Computed properties of TiSnPtSe6 (P3m1)

The starting structure is that of PtSe2 (P-3m1), with 1/3 of the Pt replaced by Sn and 1/3 of the Pt replaced by Ti in one ordered arrangement.

r2SCAN+D3(BJ): meta-GGA DFT (our DFT code), gave the structure
rVV10: plane-wave DFT (our DFT code), relaxed for itself
HSE06+D3(BJ): hybrid DFT (our DFT code), relaxed for itself
sX-LDA: hybrid DFT (VASP), relaxed for itself

Computing times, on virtual CPUs of a shared AMD EPYC server
Method | k-points | One run
r2SCAN+D3(BJ) (our DFT code) | 9×9×2 | 66 s on 1 CPU
rVV10 (our DFT code) | 9×9×2 | 36 s on 1 CPU
r2SCAN+rVV10 (VASP) | 9×9×2 | not given
SCAN+rVV10 (VASP) | 9×9×2 | not given
HSE06+D3(BJ) (our DFT code) | 9×9×2 | 2.4 min on 6 CPUs
sX-LDA (VASP) | 8×8×2 | not given
PBEsol+DMFT (w2dynamics) | 10×10×2 | not given
One run is the wall time to compute the 9-atom cell from scratch, at fixed geometry with those k-points, plus any analysis of its bands, orbitals and charges, which differs between methods. sX-LDA (VASP) takes its exact exchange from every second k-point along each axis. DMFT's k-points and times are for primitive cells, which can have fewer atoms, and one run covers its bands and all the iterations of its loop.

HSE06+D3(BJ) (our DFT code): In tests on layered crystals, this functional made a layer's own lattice about 1% too small, and put the layers about 3% too close. HSE06+D3(BJ) tends to make a metal's bands too wide and its moments too large, so a GGA is often nearer to measurement. sX-LDA tends to make a metal's bands too wide and its moments too large, so a GGA is often nearer to measurement. sX-LDA is the LDA with full exact exchange under Thomas-Fermi (exponential) screening. This is VASP's form of it, with one range for all crystals, so its errors needn't be those of other published forms. The density of states is a broadened average over interpolated bands, and can be 20% or more from the value at the Fermi level itself.

The crystal is trigonal (P3m1). Its primitive cell in POSCAR format:
TiSnPtSe6
1.0
-1.8522 3.2081 0
-1.8522 -3.2081 0
0 0 17.6147
Ti Se Sn Pt
1 6 1 1
Direct
0 0 0.9906
0.6667 0.3333 0.2454
0.3333 0.6667 0.0729
0.6667 0.3333 0.5981
0.3333 0.6667 0.4286
0.6667 0.3333 0.9081
0.3333 0.6667 0.7468
0 0 0.3369
0 0 0.6726

At 0 K, r2SCAN+D3(BJ) finds no imaginary vibration at the zone centre.

Formation energy (eV/atom): r2SCAN+D3(BJ) gives −0.708, rVV10 gives −0.554, HSE06+D3(BJ) gives −0.702
Volume per atom (Å³): r2SCAN+D3(BJ) gives 23.26, rVV10 gives 23.93, HSE06+D3(BJ) gives 21.71, sX-LDA gives 22.49
Bulk modulus (GPa): rVV10 gives 42, HSE06+D3(BJ) gives 49
Density of states at E_F (states/eV per atom): r2SCAN+D3(BJ) gives 0.14, rVV10 gives 0.26
Shear modulus (GPa): rVV10 gives 21, HSE06+D3(BJ) gives 30
Highest phonon at Γ (cm⁻¹): r2SCAN+D3(BJ) gives 279, rVV10 gives 250, HSE06+D3(BJ) gives 305

It has no band gap in r2SCAN+D3(BJ), and the states at the Fermi level are mainly Ti d and Se p. Dynamical mean-field theory (PBEsol+DMFT in w2dynamics; U = 3.7 eV and J = 0.57 eV on Ti d; a static U of 3 eV on Se p) describes the paramagnet at 600 K. Such results depend on U and J, and some true Mott insulators stay metals. The paramagnet is a semimetal, or has a gap too narrow to survive at this temperature. It has no large unscreened d moment.